Relaxed structures: NbVO5

In NbVO5, one Nb atom in 4 was replaced by Hf or Ta. All runs used one cell of 28 atoms, in which the atoms and the lattice relaxed.

Hf substituting for Nb in NbVO5 (P1), 1 in 4, spin-polarized, relaxed in PBE (VASP):
28
Lattice="-6.2332 1.8732 -4.0082 6.3197 -1.8743 -3.9672 -6.2853 -5.6508 -0.0216" pbc="T T T"
O -4.539 -5.629 -5.853
O -1.782 -3.764 -5.946
O -4.426 -1.898 -5.927
O -1.799 -0.01 -5.943
V -8.049 -1.9 -4.352
V -1.767 -3.752 -4.332
V 4.477 -1.899 -4.332
V -1.783 -0.011 -4.326
O -2.248 -5.638 -4.03
O -8.454 -3.767 -4.048
O -3.818 -3.751 -3.958
O -0.044 -3.794 -3.975
O 4.077 -3.746 -3.999
O -6.32 -1.872 -3.99
O -2.181 -1.912 -4.006
O 6.147 -1.856 -3.961
O -10.067 -1.839 -3.991
O -3.805 -0.059 -3.975
O -0.076 -0.022 -3.971
Nb -4.365 -5.641 -3.858
Hf -10.655 -3.77 -3.874
O 2.438 -1.886 -3.933
Nb 1.903 -3.76 -3.715
Nb -4.379 -1.887 -3.735
O -4.56 -5.629 -2.003
O -1.821 -3.77 -1.956
O -1.852 -0.004 -1.988
O -4.471 -1.882 -1.939

Ta substituting for Nb in NbVO5 (P1), 1 in 4, relaxed in PBE (VASP):
28
Lattice="-6.1502 1.868 -4.0675 6.2539 -1.8681 -4.054 -6.2016 -5.6026 -0.0068" pbc="T T T"
O -4.339 -5.605 -6.032
O -1.769 -3.737 -6.048
O -4.34 -1.873 -6.046
O -1.756 -0.006 -6.047
V -1.757 -3.741 -4.443
V -7.961 -1.853 -4.449
V 4.452 -1.862 -4.436
V -1.759 -0.015 -4.442
O -2.157 -5.601 -4.087
O -8.394 -3.736 -4.096
O -0.039 -3.722 -4.062
O 4.038 -3.739 -4.078
O -10.008 -1.857 -4.067
O -6.245 -1.885 -4.063
O -2.169 -1.865 -4.088
O 6.167 -1.869 -4.068
O -3.809 -0.011 -4.064
O -3.787 -3.736 -4.048
O 2.416 -1.867 -4.037
O -0.047 0.006 -4.047
Nb -4.327 -5.603 -3.783
Ta -10.508 -3.735 -3.786
Nb 1.875 -3.729 -3.753
Nb -4.329 -1.874 -3.76
O -4.383 -5.601 -1.995
O -1.814 -3.727 -1.986
O -4.388 -1.863 -1.986
O -1.829 0.001 -1.986
